Relaxed structures: ZrSn3S8

One point defect at a time was put into ZrSn3S8: S vacancy (next to 3 Sn); Sn vacancy; Zr interstitial. The perfect cell has 24 atoms. Its lattice was held, and the atoms relaxed.

ZrSn3S8 (R-3m), relaxed in PBE (GPAW):
{"group": "R-3m", "cell": {"a": 7.454, "c": 18.211}, "sites": [["S", "6c", 0, 0, 0.2462], ["S", "18h", 0.0084, 0.5042, 0.7508], ["Sn", "9d", 0, 0.5, 0.5], ["Zr", "3a", 0, 0, 0]]}

A neutral S vacancy (next to 3 Sn) in ZrSn3S8 (R-3m), 24-atom cell, relaxed in PBE (GPAW):
23
Lattice="3.7272 6.4557 0 3.7272 -6.4557 0 0 -4.3038 -12.1406" pbc="T T T"
Zr 0.361 -4.518 -12.103
S 4.028 -8.702 -10.781
S 5.818 -5.602 -10.781
S 1.856 -5.381 -10.365
Sn 5.349 -3.094 -9.616
Sn 1.539 -3.168 -8.854
Sn 3.508 0.243 -8.854
S 3.508 -4.155 -7.691
S 5.348 -0.969 -7.691
S 3.264 2.414 -7.652
S 1.832 -1.064 -7.484
Zr 3.963 -2.294 -6.05
S 1.978 -3.217 -4.566
S 3.77 -0.112 -4.566
S 3.686 -6.437 -4.487
S 5.618 -3.249 -4.482
Sn 1.901 -1.103 -3.13
Sn 3.705 -4.34 -2.972
Sn 5.606 -1.047 -2.972
S 3.776 -2.186 -1.573
S 1.916 0.979 -1.615
S 3.832 4.299 -1.615
S 5.76 0.973 -1.368

A neutral Sn vacancy in ZrSn3S8 (R-3m), 24-atom cell, relaxed in PBE (GPAW):
{"group": "C2/m", "cell": {"a": 12.911, "b": 7.454, "c": 12.881, "beta": 109.52}, "sites": [["S", "4i", 0.11, 0, 0.3773], ["S", "4i", 0.1233, 0, 0.879], ["S", "4i", 0.1448, 0.5, 0.8745], ["S", "4i", 0.1842, 0.5, 0.365], ["S", "8j", 0.1177, 0.3602, 0.6134], ["S", "8j", 0.1208, 0.2566, 0.121], ["Sn", "2a", 0, 0, 0], ["Sn", "4e", 0.25, 0.25, 0], ["Sn", "4f", 0.25, 0.25, 0.5], ["Zr", "4i", 0.2104, 0, 0.2434]]}

A neutral Zr interstitial in ZrSn3S8 (R-3m), 24-atom cell, relaxed in PBE (GPAW):
25
Lattice="3.7272 6.4557 0 3.7272 -6.4557 0 0 -4.3038 -12.1406" pbc="T T T"
Zr 0.128 -4.212 -12.013
S 3.857 -8.594 -10.462
S 5.743 -5.357 -10.516
S 3.806 -2.111 -10.476
S 1.912 -5.313 -10.412
Sn 5.701 -3.228 -9.14
Sn 1.958 -3.176 -8.97
Sn 3.795 0.009 -8.998
S 3.866 -4.243 -7.455
S 5.657 -1.138 -7.473
S 3.819 2.148 -7.467
S 2.087 -1.126 -7.424
Sn 2.035 -5.444 -5.897
Zr 3.931 -2.22 -5.835
S 2.122 -3.229 -4.352
S 5.713 -3.232 -4.353
S 3.865 -0.109 -4.41
S 3.911 -6.424 -4.306
Zr 3.961 -4.299 -2.82
Sn 5.769 -1.117 -2.768
Sn 2.026 -1.115 -2.609
S 5.824 1.111 -1.375
S 3.941 -2.246 -1.309
S 1.975 1.109 -1.272
S 3.863 4.352 -1.178
